Relaxed structures: In3Al4As7

In In3Al4As7, one As atom in 21 (site 1 of 7) was replaced by O, Si or P. All runs used one cell of 42 atoms, in which the atoms and the lattice relaxed.

In3Al4As7 (started in Cm), relaxed in HSE06:
{"group": "R3m", "cell": {"a": 4.144, "c": 71.176}, "sites": [["Al", "3a", 0, 0, 0.0011], ["Al", "3a", 0, 0, 0.1426], ["Al", "3a", 0, 0, 0.5719], ["Al", "3a", 0, 0, 0.7132], ["As", "3a", 0, 0, 0.1082], ["As", "3a", 0, 0, 0.2491], ["As", "3a", 0, 0, 0.3905], ["As", "3a", 0, 0, 0.5375], ["As", "3a", 0, 0, 0.6785], ["As", "3a", 0, 0, 0.8198], ["As", "3a", 0, 0, 0.9668], ["In", "3a", 0, 0, 0.2862], ["In", "3a", 0, 0, 0.4276], ["In", "3a", 0, 0, 0.8569]]}

Si substituting for As (site 1 of 7) in In3Al4As7 (Cm), 1 in 21, relaxed in r2SCAN:
42
Lattice="6.2148 -3.587 -0.0009 6.2158 3.5887 -0.0017 2.067 1.1934 23.7165" pbc="T T T"
As 4.153 0.006 2.342
As 8.286 -0.012 2.341
As 12.419 0.007 2.34
In 2.071 1.183 3.348
In 6.225 1.202 3.347
In 10.347 1.203 3.346
As 2.071 1.194 5.998
As 6.216 1.197 5.997
As 10.357 1.198 5.996
Al 6.214 -1.196 6.74
Al 4.143 2.392 6.74
Al 8.286 2.393 6.745
As 6.213 -1.196 9.19
As 4.142 2.392 9.19
As 8.285 2.392 9.193
In 4.142 0 10.184
In 8.285 -0.001 10.185
In 12.428 0.001 10.184
As 4.141 -0.001 12.825
As 8.285 0 12.826
As 6.213 3.587 12.826
Al 2.07 1.194 13.578
Al 6.213 1.195 13.577
Al 10.356 1.197 13.576
As 2.073 1.192 16.02
As 6.208 1.193 16.019
As 10.355 1.2 16.018
In 6.216 -1.2 17.024
In 10.355 -1.192 17.023
In 8.279 2.388 17.024
As 6.212 -1.199 19.652
As 10.354 -1.195 19.651
As 8.281 2.389 19.652
Al 4.139 -0.002 20.442
Al 8.282 -0.002 20.417
Al 6.211 3.586 20.417
Si 4.139 -0.002 22.886
As 8.282 -0.002 22.882
As 6.211 3.586 22.882
Al 2.093 1.178 23.58
Al 6.185 1.179 23.578
Al 10.354 1.224 23.578

Si substituting for As (site 1 of 7) in In3Al4As7 (Cm), 1 in 21, relaxed in PBEsol:
42
Lattice="6.2045 -3.5808 -0.0012 6.2056 3.5827 -0.0024 2.0617 1.1904 23.634" pbc="T T T"
As 4.146 0.006 2.332
As 8.271 -0.013 2.331
As 12.396 0.008 2.33
In 2.066 1.18 3.333
In 6.214 1.2 3.332
In 10.328 1.201 3.331
As 2.067 1.191 5.974
As 6.206 1.195 5.972
As 10.339 1.196 5.971
Al 6.204 -1.194 6.71
Al 4.136 2.388 6.71
Al 8.272 2.388 6.716
As 6.202 -1.195 9.16
As 4.134 2.387 9.16
As 8.27 2.387 9.164
In 4.135 0 10.149
In 8.27 -0.002 10.149
In 12.406 0.001 10.148
As 4.134 -0.001 12.78
As 8.27 -0.001 12.781
As 6.202 3.581 12.781
Al 2.066 1.192 13.528
Al 6.202 1.193 13.527
Al 10.339 1.194 13.526
As 2.069 1.189 15.97
As 6.197 1.19 15.969
As 10.337 1.199 15.967
In 6.205 -1.199 16.968
In 10.337 -1.189 16.967
In 8.264 2.384 16.968
As 6.199 -1.197 19.586
As 4.131 2.385 19.586
As 8.268 2.386 19.586
Al 8.268 -0.002 20.345
Al 6.199 3.579 20.345
Al 4.132 -0.002 20.375
Si 4.13 -0.003 22.813
As 8.267 -0.003 22.809
As 6.199 3.579 22.809
Al 2.088 1.175 23.49
Al 6.172 1.176 23.487
Al 10.335 1.223 23.487

Si substituting for As (site 1 of 7) in In3Al4As7 (Cm), 1 in 21, relaxed in HSE06:
42
Lattice="6.211 -3.5847 0.0001 6.2121 3.5865 0.0002 2.0713 1.1959 23.7764" pbc="T T T"
As 4.156 0.009 2.354
As 8.284 -0.012 2.353
As 12.413 0.01 2.353
In 2.071 1.182 3.366
In 6.225 1.204 3.367
In 10.341 1.204 3.367
As 2.072 1.194 6.013
As 6.215 1.198 6.014
As 10.352 1.199 6.014
Al 6.213 -1.194 6.763
Al 4.142 2.392 6.763
Al 8.283 2.392 6.77
As 6.212 -1.194 9.216
As 4.142 2.392 9.216
As 8.283 2.392 9.222
In 4.142 0.001 10.209
In 8.282 0 10.212
In 12.422 0.003 10.212
As 4.142 0.001 12.848
As 8.283 0.001 12.852
As 6.212 3.587 12.852
Al 2.072 1.195 13.609
Al 6.211 1.196 13.609
Al 10.353 1.198 13.61
As 2.075 1.193 16.055
As 6.207 1.193 16.055
As 10.353 1.202 16.055
In 6.217 -1.198 17.071
In 10.352 -1.187 17.071
In 8.276 2.388 17.071
As 6.213 -1.196 19.693
As 10.352 -1.192 19.693
As 8.28 2.39 19.693
Al 4.14 0 20.498
Al 8.281 0.001 20.468
Al 6.211 3.586 20.468
Si 4.142 0.001 22.931
As 8.283 0.001 22.938
As 6.213 3.587 22.938
Al 2.099 1.178 23.648
Al 6.182 1.179 23.649
Al 10.352 1.23 23.649

P substituting for As (site 1 of 7) in In3Al4As7 (Cm), 1 in 21, relaxed in r2SCAN:
42
Lattice="6.2002 -3.5797 0.0001 6.2002 3.5797 0.0002 2.0673 1.1936 23.6869" pbc="T T T"
As 4.127 -0.004 2.336
As 8.267 0.007 2.336
As 6.206 3.576 2.336
In 8.267 -2.384 3.333
In 6.198 1.192 3.333
In 10.336 1.192 3.333
As 8.267 -2.384 5.974
As 6.199 1.192 5.974
As 10.336 1.192 5.974
Al 6.2 -1.193 6.729
Al 4.134 2.386 6.729
Al 8.268 2.387 6.723
As 6.2 -1.193 9.173
As 4.134 2.386 9.173
As 8.267 2.387 9.169
In 4.133 0 10.171
In 8.267 0.001 10.169
In 6.201 3.579 10.169
As 4.134 0 12.813
As 8.267 0 12.81
As 6.201 3.58 12.81
Al 8.266 -2.386 13.564
Al 6.201 1.194 13.564
Al 10.334 1.192 13.564
As 8.263 -2.383 16.009
As 6.205 1.196 16.009
As 10.334 1.188 16.009
In 6.194 -1.189 17.006
In 4.134 2.379 17.006
In 8.274 2.39 17.006
As 6.193 -1.189 19.646
As 4.134 2.379 19.646
As 8.274 2.39 19.646
Al 4.134 0 20.441
Al 8.267 0 20.389
Al 6.2 3.58 20.389
P 4.134 0 22.836
As 8.268 0 22.846
As 6.201 3.58 22.846
Al 2.115 1.166 23.581
Al 6.153 1.166 23.581
Al 10.334 1.249 23.581

P substituting for As (site 1 of 7) in In3Al4As7 (Cm), 1 in 21, relaxed in PBEsol:
42
Lattice="6.1901 -3.5739 0.0001 6.19 3.5738 0.0003 2.0642 1.1918 23.6165" pbc="T T T"
As 4.121 -0.003 2.333
As 8.253 0.006 2.333
As 6.195 3.57 2.333
In 8.253 -2.38 3.323
In 6.188 1.19 3.323
In 10.318 1.19 3.324
As 8.254 -2.379 5.955
As 6.189 1.19 5.955
As 10.32 1.19 5.955
Al 6.191 -1.191 6.706
Al 4.127 2.383 6.706
Al 8.254 2.383 6.7
As 6.19 -1.191 9.15
As 4.127 2.382 9.15
As 8.254 2.383 9.145
In 4.126 -0.001 10.142
In 8.254 0.001 10.139
In 6.191 3.573 10.139
As 4.127 0 12.774
As 8.254 0.001 12.77
As 6.191 3.574 12.77
Al 8.253 -2.381 13.521
Al 6.192 1.192 13.521
Al 10.318 1.19 13.521
As 8.249 -2.379 15.965
As 6.196 1.195 15.965
As 10.318 1.185 15.965
In 6.184 -1.187 16.956
In 4.128 2.375 16.956
In 8.262 2.387 16.956
As 6.183 -1.187 19.586
As 4.127 2.374 19.586
As 8.261 2.387 19.586
Al 8.254 0 20.326
Al 6.19 3.574 20.326
Al 4.127 0 20.379
P 4.128 0.001 22.77
As 8.254 0.001 22.782
As 6.191 3.574 22.782
Al 2.115 1.163 23.507
Al 6.141 1.163 23.508
Al 10.318 1.25 23.508

P substituting for As (site 1 of 7) in In3Al4As7 (Cm), 1 in 21, relaxed in HSE06:
42
Lattice="6.204 -3.5819 0 6.2041 3.5819 0 2.0681 1.194 23.6873" pbc="T T T"
As 4.13 -0.004 2.34
As 8.272 0.007 2.339
As 6.21 3.578 2.339
In 8.272 -2.385 3.33
In 6.202 1.193 3.33
In 10.343 1.193 3.33
As 8.272 -2.385 5.971
As 6.202 1.193 5.971
As 10.342 1.193 5.971
Al 6.204 -1.194 6.729
Al 4.136 2.388 6.729
Al 8.272 2.388 6.724
As 6.204 -1.194 9.177
As 4.136 2.387 9.177
As 8.273 2.388 9.173
In 4.135 0 10.169
In 8.272 0.001 10.167
In 6.205 3.581 10.167
As 4.136 0 12.81
As 8.272 0 12.807
As 6.204 3.582 12.807
Al 8.271 -2.387 13.565
Al 6.205 1.195 13.565
Al 10.34 1.193 13.565
As 8.267 -2.385 16.013
As 6.209 1.197 16.013
As 10.34 1.189 16.013
In 6.198 -1.19 17.005
In 4.136 2.381 17.005
In 8.278 2.392 17.004
As 6.197 -1.19 19.644
As 4.136 2.38 19.644
As 8.279 2.392 19.644
Al 4.136 0 20.443
Al 8.272 0 20.39
Al 6.204 3.582 20.39
P 4.136 0 22.838
As 8.272 0 22.848
As 6.204 3.582 22.848
Al 2.118 1.165 23.58
Al 6.154 1.165 23.581
Al 10.34 1.251 23.58
